Computed properties of Ta5Sn (Cmmm)

The starting structure is a calculated one from the Alexandria database (agm001192938).

How was it computed?
The DFT code relaxed the cell in r2SCAN, with the DFT code's soft PAW datasets, plane waves to 500 eV, Gaussian smearing of 0.1 eV. A copy was also relaxed with PBEsol.

Computing times, on virtual CPUs of a shared AMD EPYC server
Method | k-points | One run
r2SCAN | 8×8×10 | 62 s on 1 CPU
PBEsol | 8×8×10 | 57 s on 1 CPU
r2SCAN+D3(BJ) | 8×8×10 | 34 s on 1 CPU
HSE06 | 7×7×8 | 57 s on 6 CPUs
HISS | 7×7×8 | 76 s on 6 CPUs
One run is the wall time to compute the 6-atom cell from scratch, at fixed geometry with those k-points, plus any analysis of its bands, orbitals and charges, which differs between methods.

The plasma energy is the unscreened one, from the bands' slopes on the Fermi surface, which was sampled on a fine grid of its own, and not on the k-mesh. It is not the plasmon's energy, which is shifted by transitions between bands. Among metals that have been measured, Drude fits to optical data mostly come within 10% of such values for simple and noble metals. They are up to about 40% lower for transition metals and their compounds, and lower still for strongly correlated ones. The mean over directions is a root mean square. Spin-orbit coupling can matter with Ta: in tests on metals with 5d elements, it lowered the plasma energy by 5% typically and 17% at most. The resistivity is only the part that phonons cause in a perfect, ordered crystal, by the Boltzmann equation with harmonic phonons and no thermal expansion. In tests, half of 74 compounds measured 1.1 to 2 times r2SCAN's value, or 1.2 to 2.1 times PBEsol's, in part from their defects. A quarter measured more, carbides often several times as much, and a few about a third less than was computed. Spin-orbit coupling is left out, and can matter with Ta: in tests with Ta, W, Re, Ir and Pt, leaving it out put the resistivity 4 to 36% low. The mean over directions is the inverse of the mean conductivity, and is near a polycrystal's value.

What does the calculation predict?
Method | Formation energy (eV/atom) | Volume per atom (Å³) | Resistivity from phonons at 300 K (mean over directions), in μΩ cm | Drude plasma energy (mean over directions), in eV
r2SCAN | −0.043 | 18.44 | 39.2 | 3.44
PBEsol | −0.041 | 18.09 | 40.5 | 3.67

It has no band gap in r2SCAN, and the states at the Fermi level are mainly Ta d. It has none in HSE06 or HISS either.

What is known of its stability?
At 0 K, r2SCAN finds no imaginary vibration in a supercell of 216 atoms.

Where are the atoms?
The crystal is orthorhombic (Cmmm). Its primitive cell in fractional coordinates:
a, b, c = 7.239, 7.239, 3.495 Å; α, β, γ = 90°, 90°, 142.83°
Sn 0.5 0.5 0.5
Ta 0 0 0
Ta 0.6739 0.3261 0
Ta 0.3261 0.6739 0
Ta 0.8379 0.1621 0.5
Ta 0.1621 0.8379 0.5